Relaxed structures: HfNbTi2O8

Biaxial strain was applied to HfNbTi2O8 in the (001) plane. Positive strain is tensile. Indices refer to the conventional cell of the ordered crystal (Pmmm). The atoms and the rest of the lattice relaxed, so that the only stress is the imposed one.

HfNbTi2O8 (Pmmm), -1% biaxial strain in the (001) plane, relaxed in r2SCAN (VASP):
{"group": "Pmmm", "cell": {"a": 3.02, "b": 6.585, "c": 6.712}, "sites": [["Hf", "1h", 0.5, 0.5, 0.5], ["Nb", "1b", 0.5, 0, 0], ["O", "2o", 0.5, 0.3031, 0], ["O", "2p", 0.5, 0.1884, 0.5], ["O", "2q", 0, 0, 0.2022], ["O", "2r", 0, 0.5, 0.2938], ["Ti", "1c", 0, 0, 0.5], ["Ti", "1e", 0, 0.5, 0]]}

HfNbTi2O8 (Pmmm), -1% biaxial strain in the (001) plane, relaxed in PBEsol (VASP):
{"group": "Pmmm", "cell": {"a": 3.001, "b": 6.573, "c": 6.706}, "sites": [["Hf", "1h", 0.5, 0.5, 0.5], ["Nb", "1b", 0.5, 0, 0], ["O", "2o", 0.5, 0.3031, 0], ["O", "2p", 0.5, 0.1882, 0.5], ["O", "2q", 0, 0, 0.2023], ["O", "2r", 0, 0.5, 0.2932], ["Ti", "1c", 0, 0, 0.5], ["Ti", "1e", 0, 0.5, 0]]}

HfNbTi2O8 (Pmmm), +1% biaxial strain in the (001) plane, relaxed in r2SCAN (VASP):
{"group": "Pmmm", "cell": {"a": 3.081, "b": 6.649, "c": 6.718}, "sites": [["Hf", "1h", 0.5, 0.5, 0.5], ["Nb", "1b", 0.5, 0, 0], ["O", "2m", 0, 0.1996, 0], ["O", "2n", 0, 0.2956, 0.5], ["O", "2s", 0.5, 0, 0.3024], ["O", "2t", 0.5, 0.5, 0.1879], ["Ti", "1c", 0, 0, 0.5], ["Ti", "1e", 0, 0.5, 0]]}

HfNbTi2O8 (Pmmm), +1% biaxial strain in the (001) plane, relaxed in PBEsol (VASP):
{"group": "Pmmm", "cell": {"a": 3.062, "b": 6.643, "c": 6.706}, "sites": [["Hf", "1h", 0.5, 0.5, 0.5], ["Nb", "1b", 0.5, 0, 0], ["O", "2m", 0, 0.1998, 0], ["O", "2n", 0, 0.2949, 0.5], ["O", "2s", 0.5, 0, 0.3024], ["O", "2t", 0.5, 0.5, 0.1877], ["Ti", "1c", 0, 0, 0.5], ["Ti", "1e", 0, 0.5, 0]]}

HfNbTi2O8 (Pmmm), +2% biaxial strain in the (001) plane, relaxed in r2SCAN (VASP):
{"group": "Pmmm", "cell": {"a": 3.111, "b": 6.619, "c": 6.784}, "sites": [["Hf", "1h", 0.5, 0.5, 0.5], ["Nb", "1b", 0.5, 0, 0], ["O", "2m", 0, 0.1985, 0], ["O", "2n", 0, 0.2964, 0.5], ["O", "2s", 0.5, 0, 0.302], ["O", "2t", 0.5, 0.5, 0.1876], ["Ti", "1c", 0, 0, 0.5], ["Ti", "1e", 0, 0.5, 0]]}

HfNbTi2O8 (Pmmm), +2% biaxial strain in the (001) plane, relaxed in PBEsol (VASP):
{"group": "Pmmm", "cell": {"a": 3.092, "b": 6.612, "c": 6.772}, "sites": [["Hf", "1h", 0.5, 0.5, 0.5], ["Nb", "1b", 0.5, 0, 0], ["O", "2m", 0, 0.1986, 0], ["O", "2n", 0, 0.2958, 0.5], ["O", "2s", 0.5, 0, 0.302], ["O", "2t", 0.5, 0.5, 0.1874], ["Ti", "1c", 0, 0, 0.5], ["Ti", "1e", 0, 0.5, 0]]}

HfNbTi2O8 (Pmmm), +2% biaxial strain in the (001) plane, other dimensions held, relaxed in r2SCAN (VASP):
{"group": "Pmmm", "cell": {"a": 3.111, "b": 6.681, "c": 6.784}, "sites": [["Hf", "1h", 0.5, 0.5, 0.5], ["Nb", "1b", 0.5, 0, 0], ["O", "2m", 0, 0.1981, 0], ["O", "2n", 0, 0.2966, 0.5], ["O", "2s", 0.5, 0, 0.3024], ["O", "2t", 0.5, 0.5, 0.1873], ["Ti", "1c", 0, 0, 0.5], ["Ti", "1e", 0, 0.5, 0]]}

HfNbTi2O8 (Pmmm), +2% biaxial strain in the (001) plane, other dimensions held, relaxed in PBEsol (VASP):
{"group": "Pmmm", "cell": {"a": 3.092, "b": 6.675, "c": 6.772}, "sites": [["Hf", "1h", 0.5, 0.5, 0.5], ["Nb", "1b", 0.5, 0, 0], ["O", "2m", 0, 0.1982, 0], ["O", "2n", 0, 0.296, 0.5], ["O", "2s", 0.5, 0, 0.3023], ["O", "2t", 0.5, 0.5, 0.1871], ["Ti", "1c", 0, 0, 0.5], ["Ti", "1e", 0, 0.5, 0]]}
